Relaxed structures: Mg2ZnCl6

Sheets with different numbers of layers were taken from layered Mg2ZnCl6, stacked as in the bulk. Each sheet stands free in vacuum, and its atoms and in-plane lattice relaxed.

A sheet of Mg2ZnCl6 (C2/m), 1 layer, relaxed in PBE+D3(BJ) (GPAW):
9
Lattice="9.4958 -0.0002 0 -0.6795 3.5277 0 0 0 15.7601" pbc="T T F"
Cl 0.991 0.191 6.5
Cl 7.144 1.376 6.493
Cl 3.728 2.547 6.49
Mg 3.039 0.585 7.88
Zn -0.34 1.764 7.88
Mg 5.777 2.942 7.88
Cl 5.089 0.98 9.27
Cl 1.673 2.151 9.267
Cl 7.825 3.336 9.26

A sheet of Mg2ZnCl6 (C2/m), 2 layers, relaxed in PBE+D3(BJ) (GPAW):
18
Lattice="9.4936 -0.0002 0 -0.6793 3.5269 0 0 0 21.603" pbc="T T F"
Cl 0.993 0.191 6.479
Cl 7.145 1.376 6.47
Cl 3.728 2.547 6.466
Mg 3.041 0.586 7.857
Zn -0.338 1.764 7.858
Mg 5.778 2.942 7.855
Cl 5.09 0.98 9.239
Cl 1.675 2.151 9.239
Cl 7.824 3.336 9.232
Cl 3.074 0.592 12.364
Cl 9.152 1.763 12.364
Cl 5.74 2.934 12.371
Zn 5.087 0.98 13.745
Mg 1.708 2.158 13.746
Mg 7.786 3.329 13.748
Cl 1.021 0.197 15.137
Cl 7.098 1.367 15.133
Cl 3.756 2.552 15.124
